Computed properties of Zr4InB2S (P-6m2)

Zr4InB2S was modelled from Zr4InC2S (P-6m2) by replacing C by B.

Our DFT code relaxed the cell in r2SCAN, with our DFT code's soft PAW datasets, plane waves to 500 eV, Gaussian smearing of 0.1 eV. A copy was also relaxed with PBEsol (our DFT code) and the machine-learned potential SevenNet-0.

Computing times, on virtual CPUs of a shared AMD EPYC server
Method | k-points | One run
r2SCAN (our DFT code) | 14×14×3 | 69 s on 1 CPU
PBEsol (our DFT code) | 14×14×3 | 40 s on 1 CPU
mBEEF (VASP) | 14×14×3 | not given
r2SCAN+D3(BJ)-ATM (our DFT code) | 14×14×3 | 46 s on 1 CPU
HSE06 (our DFT code) | 11×11×3 | 70 s on 6 CPUs
SevenNet-0 | n/a | under 1 s on 1 CPU
One run is the wall time to compute the 8-atom cell from scratch, at fixed geometry with those k-points, plus any analysis of its bands, orbitals and charges, which differs between methods.

The formation energy's elemental references include the S8 molecule. The resistivity is only the part that phonons cause in a perfect, ordered crystal, by the Boltzmann equation with harmonic phonons and no thermal expansion. In tests, half of 74 compounds measured 1.1 to 2 times r2SCAN's value, or 1.2 to 2.1 times PBEsol's, in part from their defects. A quarter measured more, carbides often several times as much, and a few about a third less than was computed. The mean over directions is the inverse of the mean conductivity, and is near a polycrystal's value.

Hexagonal, P-6m2 (No. 187), with a = 3.493 Å, c = 13.763 Å
B 2h (1/3, 2/3, 0.2745)
S 1b (0, 0, 1/2)
Zr 2i (2/3, 1/3, 0.3694), 2g (0, 0, 0.1805)
In 1e (2/3, 1/3, 0)

Formation energy (eV/atom): r2SCAN gives −0.969, PBEsol gives −0.885, SevenNet-0 gives −0.890
Volume per atom (Å³): r2SCAN gives 18.17, PBEsol gives 17.60, SevenNet-0 gives 17.92
Resistivity from phonons at 300 K (mean over directions), in μΩ cm: r2SCAN gives 45.8, PBEsol gives 46.9
Bulk modulus (GPa): PBEsol gives 122, SevenNet-0 gives 117

It has no band gap in r2SCAN, and the states at the Fermi level are mainly Zr d. It has none in HSE06 either.

At 0 K, r2SCAN finds no imaginary vibration in a supercell of 256 atoms.